Relaxed structures: NaAuRe2O8

In NaAuRe2O8, every Au atom was replaced by Cu or In. Each began in the structure of NaAuRe2O8, and the atoms and the lattice relaxed within its symmetry.

NaInRe2O8 (I-4), held on the lattice of NaAuRe2O8, relaxed in PBEsol:
{"group": "I-4", "cell": {"a": 5.398, "c": 11.276}, "sites": [["In", "2d", 0, 0.5, 0.75], ["Na", "2b", 0, 0, 0.5], ["O", "8g", 0.1347, 0.7324, 0.3361], ["O", "8g", 0.1517, 0.2203, 0.9133], ["Re", "2a", 0, 0, 0], ["Re", "2c", 0, 0.5, 0.25]]}
